Crystal record: Mg5CdSSe2Te3 (Cm)

This crystal was derived from Cd6SSe2Te3 (Cm; itself made from CdSe by substitution) by replacing 83.3% of the Cd by Mg in an ordered pattern.

PBE: plane-wave DFT (VASP), gave the structure
HSE06@PBE: hybrid DFT (GPAW), at the PBE geometry
PET-OMAD-S: machine-learned potential, relaxed for itself

Computing times, on virtual CPUs of a shared server
Method | k-points | One run
PBE (VASP) | 6×6×3 | not given
HSE06@PBE (GPAW) | 3×3×2 | 6.6 min on 4 CPUs
PET-OMAD-S | n/a | under 1 s on 1 CPU
One run is the wall time to compute the 12-atom cell from scratch, at fixed geometry with those k-points, plus any analysis of its bands, orbitals and charges, which differs between methods.

Spin-orbit coupling is left out of the properties listed below, though the crystal holds Te. The formation energy's elemental references include the S8 molecule.

data_Mg5CdSSe2Te3
_symmetry_space_group_name_H-M 'Cm'
_symmetry_Int_Tables_number 8
_cell_length_a 16.239
_cell_length_b 4.423
_cell_length_c 10.484
_cell_angle_alpha 90
_cell_angle_beta 105.29
_cell_angle_gamma 90
loop_
_atom_site_label
_atom_site_fract_x
_atom_site_fract_y
_atom_site_fract_z
S1 0.5719 0 0.7593
Se1 0.9013 0 0.433
Se2 0.1835 0 0.4923
Mg1 0.7121 0 0.9286
Mg2 0.4573 0 0.8769
Mg3 0.3876 0 0.2926
Mg4 0.1127 0 0.241
Cd1 0.0551 0 0.6169
Mg5 0.7743 0 0.5439
Te1 0.8503 0 0.813
Te2 0.2333 0 0.0954
Te3 0.5123 0 0.1552

Band gap (eV): PBE gives 1.39, HSE06@PBE gives 2.13
Formation energy (eV/atom): PBE gives −0.954, PET-OMAD-S gives −0.914
Volume per atom (Å³): PBE gives 30.27, PET-OMAD-S gives 29.19
Bulk modulus (GPa): PET-OMAD-S gives 41

In PBE the gap is direct; the valence edge is mainly Te p.

At 0 K, PET-OMAD-S finds no imaginary vibration in a supercell of 24 atoms. Its PBE energy of mixing from Cd6SSe2Te3 and Mg6SSe2Te3 in the Cm structure is +19 meV/atom.